Relaxed structures: GeSi3O8

In GeSi3O8, a fraction x of the Si atoms was replaced by Sn. Every composition used one cell of 12 atoms with 3 of these sites, and the atoms and the lattice relaxed.

GeSnSi2O8 (P2/m), relaxed in PBEsol:
{"group": "P2/m", "cell": {"a": 4.388, "b": 2.866, "c": 8.833, "beta": 90.86}, "sites": [["Ge", "1h", 0.5, 0.5, 0.5], ["O", "2m", 0.275, 0, 0.8873], ["O", "2m", 0.2995, 0, 0.4016], ["O", "2n", 0.1816, 0.5, 0.1718], ["O", "2n", 0.1853, 0.5, 0.6488], ["Si", "2m", 0.0016, 0, 0.2613], ["Sn", "1e", 0.5, 0.5, 0]]}
